Relaxed structures: AuCu5

In AuCu5, every Au atom was replaced by Pd, Ag or Hg. Each began in the structure of AuCu5, and the atoms and the lattice relaxed within its symmetry.

AuCu5 (P-62m), relaxed in r2SCAN (our DFT code):
{"group": "P-62m", "cell": {"a": 4.527, "c": 4.246}, "sites": [["Au", "1a", 0, 0, 0], ["Cu", "2c", "1/3", "2/3", 0], ["Cu", "3g", 0, 0.3483, 0.5]]}

AuCu5 (P-62m), relaxed in PBEsol (our DFT code):
{"group": "P-62m", "cell": {"a": 4.504, "c": 4.225}, "sites": [["Au", "1a", 0, 0, 0], ["Cu", "2c", "1/3", "2/3", 0], ["Cu", "3g", 0, 0.3471, 0.5]]}

AuCu5 (P-62m), relaxed in TM (VASP):
{"group": "P-62m", "cell": {"a": 4.5, "c": 4.216}, "sites": [["Au", "1a", 0, 0, 0], ["Cu", "2c", "1/3", "2/3", 0], ["Cu", "3g", 0, 0.3474, 0.5]]}

AuCu5 (P-62m), relaxed in HISS (our DFT code):
{"group": "P-62m", "cell": {"a": 4.568, "c": 4.322}, "sites": [["Au", "1a", 0, 0, 0], ["Cu", "2c", "1/3", "2/3", 0], ["Cu", "3g", 0, 0.3428, 0.5]]}

AuCu5 (P-62m), relaxed in HSE06 (our DFT code):
{"group": "P-62m", "cell": {"a": 4.573, "c": 4.322}, "sites": [["Au", "1a", 0, 0, 0], ["Cu", "2c", "1/3", "2/3", 0], ["Cu", "3g", 0, 0.3435, 0.5]]}

AuCu5 (P-62m), relaxed in BLYP (SIESTA):
{"group": "P-62m", "cell": {"a": 4.642, "c": 4.377}, "sites": [["Au", "1a", 0, 0, 0], ["Cu", "2c", "1/3", "2/3", 0], ["Cu", "3g", 0, 0.3523, 0.5]]}

PdCu5 (P-62m), relaxed in r2SCAN (our DFT code):
{"group": "P-62m", "cell": {"a": 4.466, "c": 4.206}, "sites": [["Cu", "2c", "1/3", "2/3", 0], ["Cu", "3g", 0, 0.3426, 0.5], ["Pd", "1a", 0, 0, 0]]}

PdCu5 (P-62m), relaxed in PBEsol (our DFT code):
{"group": "P-62m", "cell": {"a": 4.444, "c": 4.191}, "sites": [["Cu", "2c", "1/3", "2/3", 0], ["Cu", "3g", 0, 0.3416, 0.5], ["Pd", "1a", 0, 0, 0]]}

PdCu5 (P-62m), relaxed in HISS (our DFT code):
{"group": "P-62m", "cell": {"a": 4.516, "c": 4.267}, "sites": [["Cu", "2c", "1/3", "2/3", 0], ["Cu", "3g", 0, 0.3392, 0.5], ["Pd", "1a", 0, 0, 0]]}

PdCu5 (P-62m), relaxed in BLYP (SIESTA):
{"group": "P-62m", "cell": {"a": 4.591, "c": 4.321}, "sites": [["Cu", "2c", "1/3", "2/3", 0], ["Cu", "3g", 0, 0.3451, 0.5], ["Pd", "1a", 0, 0, 0]]}

AgCu5 (P-62m), relaxed in PBEsol (our DFT code):
{"group": "P-62m", "cell": {"a": 4.495, "c": 4.211}, "sites": [["Ag", "1a", 0, 0, 0], ["Cu", "2c", "1/3", "2/3", 0], ["Cu", "3g", 0, 0.3513, 0.5]]}

AgCu5 (P-62m), relaxed in TM (VASP):
{"group": "P-62m", "cell": {"a": 4.492, "c": 4.207}, "sites": [["Ag", "1a", 0, 0, 0], ["Cu", "2c", "1/3", "2/3", 0], ["Cu", "3g", 0, 0.3491, 0.5]]}

AgCu5 (P-62m), relaxed in HISS (our DFT code):
{"group": "P-62m", "cell": {"a": 4.576, "c": 4.311}, "sites": [["Ag", "1a", 0, 0, 0], ["Cu", "2c", "1/3", "2/3", 0], ["Cu", "3g", 0, 0.3493, 0.5]]}

AgCu5 (P-62m), relaxed in BLYP (SIESTA):
{"group": "P-62m", "cell": {"a": 4.64, "c": 4.343}, "sites": [["Ag", "1a", 0, 0, 0], ["Cu", "2c", "1/3", "2/3", 0], ["Cu", "3g", 0, 0.3583, 0.5]]}

HgCu5 (P-62m), relaxed in PBEsol (our DFT code):
{"group": "P-62m", "cell": {"a": 4.573, "c": 4.24}, "sites": [["Cu", "2c", "1/3", "2/3", 0], ["Cu", "3g", 0, 0.3613, 0.5], ["Hg", "1a", 0, 0, 0]]}

HgCu5 (P-62m), relaxed in TM (VASP):
{"group": "P-62m", "cell": {"a": 4.577, "c": 4.234}, "sites": [["Cu", "2c", "1/3", "2/3", 0], ["Cu", "3g", 0, 0.3626, 0.5], ["Hg", "1a", 0, 0, 0]]}

HgCu5 (P-62m), relaxed in HISS (our DFT code):
{"group": "P-62m", "cell": {"a": 4.647, "c": 4.322}, "sites": [["Cu", "2c", "1/3", "2/3", 0], ["Cu", "3g", 0, 0.3556, 0.5], ["Hg", "1a", 0, 0, 0]]}

HgCu5 (P-62m), relaxed in HSE06 (our DFT code):
{"group": "P-62m", "cell": {"a": 4.657, "c": 4.321}, "sites": [["Cu", "2c", "1/3", "2/3", 0], ["Cu", "3g", 0, 0.3577, 0.5], ["Hg", "1a", 0, 0, 0]]}

HgCu5 (P-62m), relaxed in BLYP (SIESTA):
{"group": "P-62m", "cell": {"a": 4.696, "c": 4.36}, "sites": [["Cu", "2c", "1/3", "2/3", 0], ["Cu", "3g", 0, 0.3616, 0.5], ["Hg", "1a", 0, 0, 0]]}
